Crystal record: YHSeS (Pm)

This crystal was built from YHSe2 (Pmn21) by replacing 50% of the Se by S in an ordered pattern.

How was it computed?
Structure relaxed by HSE06+D3 in the program VASP. Relaxed separately: r2SCAN+D3(BJ) (our DFT code) and the machine-learned potential MACE-MPA-0+D3(BJ).

Computing times, on virtual CPUs of a shared AMD EPYC server
Method | k-points | One run
HSE06+D3 (VASP) | 3×2×3 | not given
r2SCAN+D3(BJ) (our DFT code) | 6×3×5 | 54 s on 1 CPU
r2SCAN+rVV10 (VASP) | 6×3×5 | not given
DD-r2SCANH (VASP) | 4×2×3 | not given
MACE-MPA-0+D3(BJ) | n/a | under 1 s on 1 CPU
One run is the wall time to compute the 8-atom cell from scratch, at fixed geometry with those k-points, plus any analysis of its bands, orbitals and charges, which differs between methods. One run of DD-r2SCANH (VASP) leaves out the run for its permittivity. Semilocal runs correct the energies, forces and stresses of HSE06+D3 (VASP) for a coarse k-mesh, and a single run's time leaves them out.

The formation energy's elemental references include the S8 molecule. HSE06+D3 (VASP): In tests on layered crystals, this functional mostly had a layer's own lattice within 1%, but put the layers 2 to 3% too far apart. The HSE06+D3 k-mesh is coarse, which can put its gap about 0.1 eV off.

Where are the atoms?
The crystal is monoclinic (Pm). Its primitive cell in extended XYZ format, in Å:
8
Lattice="4.0895 0 0 0 8.3057 -0.0131 0 -0.0098 5.4975" pbc="T T T"
H 0 4.942 3.854
H 2.045 3.42 1.206
S 0 0.753 2.732
S 0 5.317 2.564
Se 2.045 7.389 5.468
Se 2.045 3.088 5.27
Y 0 1.097 5.495
Y 2.045 7.164 2.722

What does the calculation predict?
Property | HSE06+D3 | r2SCAN+D3(BJ) | MACE-MPA-0+D3(BJ)
Band gap (eV) | 2.85 | 2.23 | n/a
Formation energy (eV/atom) | n/a | −1.495 | −1.345
Volume per atom (Å³) | 23.34 | 22.78 | 22.28
Harmonic-mean electron mass (m_e) | n/a | 1.149 | n/a
Harmonic-mean hole mass (m_e) | n/a | 0.62 | n/a

In HSE06+D3 the gap is indirect; the valence edge is mainly Se p and S p. The hybrid DD-r2SCANH in the program VASP disagrees on the band gap, giving 3.58 eV.

What is known of its stability?
At 0 K, HSE06+D3 finds no imaginary vibration at the zone centre, though MACE-MPA-0+D3(BJ) finds it unstable against strain. Its HSE06+D3 energy of mixing from YHSe2 and YHS2 in the Pmn21 structure is +9 meV/atom.